Relaxed structures: Hf2SnSSe5

In Hf2SnSSe5, every Hf atom was replaced by Ti, Zr or Nb. Each began in the structure of Hf2SnSSe5, and the atoms and the lattice relaxed within its symmetry.

Hf2SnSSe5 (P3m1), relaxed in LDA (SIESTA):
{"group": "P3m1", "cell": {"a": 3.706, "c": 17.802}, "sites": [["Hf", "1b", "1/3", "2/3", 0.6623], ["Hf", "1b", "1/3", "2/3", 0.9974], ["S", "1a", 0, 0, 0.5868], ["Se", "1a", 0, 0, 0.2439], ["Se", "1a", 0, 0, 0.9101], ["Se", "1c", "2/3", "1/3", 0.0851], ["Se", "1c", "2/3", "1/3", 0.4274], ["Se", "1c", "2/3", "1/3", 0.7513], ["Sn", "1b", "1/3", "2/3", 0.3357]]}

Ti2SnSSe5 (P3m1), relaxed in rVV10 (our DFT code):
{"group": "P3m1", "cell": {"a": 3.685, "c": 18.106}, "sites": [["S", "1a", 0, 0, 0.5935], ["Se", "1a", 0, 0, 0.2434], ["Se", "1a", 0, 0, 0.9116], ["Se", "1c", "2/3", "1/3", 0.0782], ["Se", "1c", "2/3", "1/3", 0.4297], ["Se", "1c", "2/3", "1/3", 0.7493], ["Sn", "1b", "1/3", "2/3", 0.3367], ["Ti", "1b", "1/3", "2/3", 0.663], ["Ti", "1b", "1/3", "2/3", 0.9948]]}

Ti2SnSSe5 (P3m1), relaxed in HSE06+D3(BJ) (our DFT code):
{"group": "P3m1", "cell": {"a": 3.574, "c": 17.479}, "sites": [["S", "1a", 0, 0, 0.5914], ["Se", "1a", 0, 0, 0.2428], ["Se", "1a", 0, 0, 0.91], ["Se", "1c", "2/3", "1/3", 0.0798], ["Se", "1c", "2/3", "1/3", 0.4297], ["Se", "1c", "2/3", "1/3", 0.7512], ["Sn", "1b", "1/3", "2/3", 0.3363], ["Ti", "1b", "1/3", "2/3", 0.6641], ["Ti", "1b", "1/3", "2/3", 0.9948]]}

Ti2SnSSe5 (P3m1), relaxed in LDA (SIESTA):
{"group": "P3m1", "cell": {"a": 3.59, "c": 17.393}, "sites": [["S", "1a", 0, 0, 0.5916], ["Se", "1a", 0, 0, 0.2394], ["Se", "1a", 0, 0, 0.9084], ["Se", "1c", "2/3", "1/3", 0.0806], ["Se", "1c", "2/3", "1/3", 0.4324], ["Se", "1c", "2/3", "1/3", 0.753], ["Sn", "1b", "1/3", "2/3", 0.3361], ["Ti", "1b", "1/3", "2/3", 0.664], ["Ti", "1b", "1/3", "2/3", 0.9945]]}

Zr2SnSSe5 (P3m1), relaxed in rVV10 (our DFT code):
{"group": "P3m1", "cell": {"a": 3.831, "c": 18.384}, "sites": [["S", "1a", 0, 0, 0.5869], ["Se", "1a", 0, 0, 0.2467], ["Se", "1a", 0, 0, 0.9117], ["Se", "1c", "2/3", "1/3", 0.0851], ["Se", "1c", "2/3", "1/3", 0.4249], ["Se", "1c", "2/3", "1/3", 0.7496], ["Sn", "1b", "1/3", "2/3", 0.3358], ["Zr", "1b", "1/3", "2/3", 0.6612], ["Zr", "1b", "1/3", "2/3", 0.9982]]}

Zr2SnSSe5 (P3m1), relaxed in HSE06+D3(BJ) (our DFT code):
{"group": "P3m1", "cell": {"a": 3.723, "c": 17.739}, "sites": [["S", "1a", 0, 0, 0.5844], ["Se", "1a", 0, 0, 0.2464], ["Se", "1a", 0, 0, 0.9096], ["Se", "1c", "2/3", "1/3", 0.0874], ["Se", "1c", "2/3", "1/3", 0.4247], ["Se", "1c", "2/3", "1/3", 0.752], ["Sn", "1b", "1/3", "2/3", 0.3355], ["Zr", "1b", "1/3", "2/3", 0.6618], ["Zr", "1b", "1/3", "2/3", 0.9984]]}

Zr2SnSSe5 (P3m1), relaxed in LDA (SIESTA):
{"group": "P3m1", "cell": {"a": 3.733, "c": 17.728}, "sites": [["S", "1a", 0, 0, 0.585], ["Se", "1a", 0, 0, 0.244], ["Se", "1a", 0, 0, 0.9091], ["Se", "1c", "2/3", "1/3", 0.0871], ["Se", "1c", "2/3", "1/3", 0.4273], ["Se", "1c", "2/3", "1/3", 0.7523], ["Sn", "1b", "1/3", "2/3", 0.3356], ["Zr", "1b", "1/3", "2/3", 0.6617], ["Zr", "1b", "1/3", "2/3", 0.9979]]}

Nb2SnSSe5 (P3m1), relaxed in rVV10 (our DFT code):
{"group": "P3m1", "cell": {"a": 3.653, "c": 18.47}, "sites": [["Nb", "1b", "1/3", "2/3", 0.6616], ["Nb", "1b", "1/3", "2/3", 0.9977], ["S", "1a", 0, 0, 0.5849], ["Se", "1a", 0, 0, 0.2446], ["Se", "1a", 0, 0, 0.9097], ["Se", "1c", "2/3", "1/3", 0.0856], ["Se", "1c", "2/3", "1/3", 0.4284], ["Se", "1c", "2/3", "1/3", 0.7508], ["Sn", "1b", "1/3", "2/3", 0.3367]]}

Nb2SnSSe5 (P3m1), relaxed in HSE06+D3(BJ) (our DFT code):
{"group": "P3m1", "cell": {"a": 3.519, "c": 17.728}, "sites": [["Nb", "1b", "1/3", "2/3", 0.6629], ["Nb", "1b", "1/3", "2/3", 0.9972], ["S", "1a", 0, 0, 0.5824], ["Se", "1a", 0, 0, 0.2427], ["Se", "1a", 0, 0, 0.9065], ["Se", "1c", "2/3", "1/3", 0.088], ["Se", "1c", "2/3", "1/3", 0.4294], ["Se", "1c", "2/3", "1/3", 0.7545], ["Sn", "1b", "1/3", "2/3", 0.3363]]}

Nb2SnSSe5 (P3m1), relaxed in LDA (SIESTA):
{"group": "P3m1", "cell": {"a": 3.557, "c": 17.813}, "sites": [["Nb", "1b", "1/3", "2/3", 0.6615], ["Nb", "1b", "1/3", "2/3", 0.9972], ["S", "1a", 0, 0, 0.5827], ["Se", "1a", 0, 0, 0.2419], ["Se", "1a", 0, 0, 0.9066], ["Se", "1c", "2/3", "1/3", 0.0878], ["Se", "1c", "2/3", "1/3", 0.4318], ["Se", "1c", "2/3", "1/3", 0.7534], ["Sn", "1b", "1/3", "2/3", 0.3371]]}

Ti2SnSSe5 (P3m1), held on the lattice of Hf2SnSSe5, relaxed in r2SCAN+D3(BJ) (our DFT code):
{"group": "P3m1", "cell": {"a": 3.754, "c": 18.54}, "sites": [["S", "1a", 0, 0, 0.5996], ["Se", "1a", 0, 0, 0.2499], ["Se", "1a", 0, 0, 0.9166], ["Se", "1c", "2/3", "1/3", 0.0717], ["Se", "1c", "2/3", "1/3", 0.4227], ["Se", "1c", "2/3", "1/3", 0.7448], ["Sn", "1b", "1/3", "2/3", 0.3363], ["Ti", "1b", "1/3", "2/3", 0.6643], ["Ti", "1b", "1/3", "2/3", 0.994]]}

Ti2SnSSe5 (P3m1), held on the lattice of Hf2SnSSe5, relaxed in rVV10 (our DFT code):
{"group": "P3m1", "cell": {"a": 3.812, "c": 18.459}, "sites": [["S", "1a", 0, 0, 0.5993], ["Se", "1a", 0, 0, 0.2459], ["Se", "1a", 0, 0, 0.9153], ["Se", "1c", "2/3", "1/3", 0.0737], ["Se", "1c", "2/3", "1/3", 0.4252], ["Se", "1c", "2/3", "1/3", 0.7469], ["Sn", "1b", "1/3", "2/3", 0.3356], ["Ti", "1b", "1/3", "2/3", 0.6638], ["Ti", "1b", "1/3", "2/3", 0.9944]]}

Ti2SnSSe5 (P3m1), held on the lattice of Hf2SnSSe5, relaxed in HSE06+D3(BJ) (our DFT code):
{"group": "P3m1", "cell": {"a": 3.711, "c": 17.843}, "sites": [["S", "1a", 0, 0, 0.5967], ["Se", "1a", 0, 0, 0.2464], ["Se", "1a", 0, 0, 0.9141], ["Se", "1c", "2/3", "1/3", 0.0753], ["Se", "1c", "2/3", "1/3", 0.4252], ["Se", "1c", "2/3", "1/3", 0.7476], ["Sn", "1b", "1/3", "2/3", 0.3358], ["Ti", "1b", "1/3", "2/3", 0.6644], ["Ti", "1b", "1/3", "2/3", 0.9946]]}

Ti2SnSSe5 (P3m1), held on the lattice of Hf2SnSSe5, relaxed in LDA (SIESTA):
{"group": "P3m1", "cell": {"a": 3.707, "c": 17.795}, "sites": [["S", "1a", 0, 0, 0.5986], ["Se", "1a", 0, 0, 0.2422], ["Se", "1a", 0, 0, 0.9118], ["Se", "1c", "2/3", "1/3", 0.0754], ["Se", "1c", "2/3", "1/3", 0.4269], ["Se", "1c", "2/3", "1/3", 0.751], ["Sn", "1b", "1/3", "2/3", 0.3346], ["Ti", "1b", "1/3", "2/3", 0.6657], ["Ti", "1b", "1/3", "2/3", 0.9937]]}
